HfZr3S8 (P-4m2)

This crystal was built from HfZr3O8 (P-4m2; itself made from ZrO2 by substitution) by replacing O by S.

How was it computed?
The geometry is from LDA (our DFT code, 420 eV cutoff) under symmetry constraints. Single-point runs followed with the hybrid HSE06@PBE (GPAW). Values from the machine-learned potential MACE-MPA-0 follow a separate relaxation.

Computing times, on virtual CPUs of a shared Intel Xeon (Granite Rapids) server
Method | k-points | One run
LDA (our DFT code) | 6×6×2 | 58 s on 1 CPU
r2SCAN (our DFT code) | 6×6×2 | 42 s on 1 CPU
HSE06@PBE (GPAW) | 3×3×1 | not given
MACE-MPA-0 | n/a | under 1 s on 1 CPU
One run is the wall time to compute the 12-atom cell from scratch, at fixed geometry with those k-points, plus any analysis of its bands, orbitals and charges, which differs between methods.

A machine-learned potential finds that this structure, once disturbed, distorts and gains at least 114 meV per atom. The HSE06@PBE k-mesh misses a band edge, which was reached by a step of 0.53 eV along the LDA bands. The formation energy's elemental references include the S8 molecule.

Where are the atoms?
The crystal is tetragonal (P-4m2). Its primitive cell in POSCAR format:
HfZr3S8
1.0
4.3291 0 0
0 4.3291 0
0 0 12.4987
S Zr Hf
8 3 1
Direct
0 0.5 0.1473
0 0.5 0.3986
0.5 0 0.3535
0.5 0 0.1031
0 0.5 0.6465
0 0.5 0.8969
0.5 0 0.8527
0.5 0 0.6014
0 0 0
0.5 0.5 0.2502
0.5 0.5 0.7498
0 0 0.5

What is known of its stability?
At 0 K, LDA finds it unstable, with imaginary vibration at the zone centre (down to 60i cm⁻¹).

What does the calculation predict?
Band gap (eV): LDA gives 0.67, HSE06@PBE gives 1.74
Formation energy (eV/atom): LDA gives −1.513, MACE-MPA-0 gives −1.305
Volume per atom (Å³): LDA gives 19.52, MACE-MPA-0 gives 20.92
Harmonic-mean electron mass (m_e): LDA gives 0.220

In LDA the gap is direct; the valence edge is mainly S p; the conduction edge is mainly Zr d.